Monoclinic Cs3NaFe2F8 from first principles

The starting structure is that of Rb3NaBe2F8 (P-3m1), with Be replaced by Fe, and Rb replaced by Cs.

Method
VASP relaxed the atoms and the lattice in PBE+U, with PBE PAW potentials (F, Na_pv, Fe_pv, Cs_sv), a 520 eV cutoff, Gaussian smearing of 0.05 eV, U = 5.3 eV on Fe d and 4×4×3 k-points along the computed cell's own vectors. r2SCAN was run once at that geometry, with no U, from the same starting spins. The spins are collinear and spin–orbit coupling is left out, so no moment has an orbital part. An atom's moment is the part within a sphere round it, so the atoms' moments needn't add up to the cell's. In a test, such moments on V to Ni lay typically 0.2 to 0.4 μB from measured ordered moments. In a test, a search of spin orders like the one below ended with antiparallel spins for three in four known antiferromagnets, and with parallel ones for seven in eight ferromagnets.

Computing times, on virtual CPUs of a shared server
Method | k-points | Work | Runs | Total CPU time
PBE+U (VASP) | 4×4×3 | 1 cell of 14 atoms, relaxed | 32 | 42 h
r2SCAN (VASP) | 4×4×3 | 1 cell of 14 atoms, fixed geometry | 1 | 1.8 h
A total includes any relaxation, mostly from another method's geometry, and further runs for band edges, spin states, other properties or references, whose cells and meshes can differ.

The PBE+U formation energy is against the pure elements, each relaxed by the same method but with no U on Fe. It includes the fitted corrections of Wang et al. (2021) that the Materials Project uses: −0.462 eV for each F and −2.256 eV for each Fe. In a test on known compounds, such values lay typically 0.05 eV per atom from measured enthalpies, and over 0.18 in one case of ten. It doesn't show whether the crystal is stable against other compounds.

Results
Property | Method and value
Net spin moment of the 14-atom cell | PBE+U gives 8.00 μB, r2SCAN gives 8.00 μB
Formation energy | PBE+U gives −2.793 eV/atom
Volume | PBE+U gives 19.16 Å³ per atom

In PBE+U the state given has parallel spins, and a gap at the computed k-points. Its spins started with sizes of 5 μB on Fe. The crystal was first relaxed from a start with parallel spins, and two other patterns of signs were then tried at that geometry. The first state was taken further. The nearest other had antiparallel spins that cancel, and lay within 1 meV per atom of Fe of it, above or below. So small a difference leaves the true order open. While the symmetry was kept, the lowest of these states had partly filled d levels and no gap. So it was relaxed again with no symmetry, which lets the d orbitals fill otherwise. That lowered it by 177 meV per atom, and gave the structure and values here. The orders weren't compared again. Any distortions of under 0.02 Å were then averaged out. The crystal started in the space group P-3m1 and ended in C2. That change may belong to this one state at 0 K, and need not be seen in a sample.

Structure
The crystal is monoclinic, C2 (No. 5), with a = 11.330 Å, b = 6.195 Å, c = 7.651 Å, β = 92.4°. These and the sites are of the conventional cell, and the computed one has 14 atoms.

Element | Site | Position | Spin moment in PBE+U (μB) | Spin moment in r2SCAN (μB)
F | 4c | 0.1657, 0.9674, 0.3261 | 0.03 | 0.05
F | 4c | 0.4124, 0.2023, 0.3094 | 0.03 | 0.05
F | 4c | 0.0867, 0.2458, 0.7081 | 0.03 | 0.06
F | 4c | 0.2394, 0.6923, 0.0038 | 0.03 | 0.06
Na | 2b | 0, 0.9623, 1/2 | 0.00 | 0.00
Fe | 4c | 0.3123, 0.9710, 0.1797 | 3.76 | 3.66
Cs | 4c | 0.1637, 0.4686, 0.3466 | 0.00 | 0.00
Cs | 2a | 0, 0.9614, 0 | 0.00 | 0.00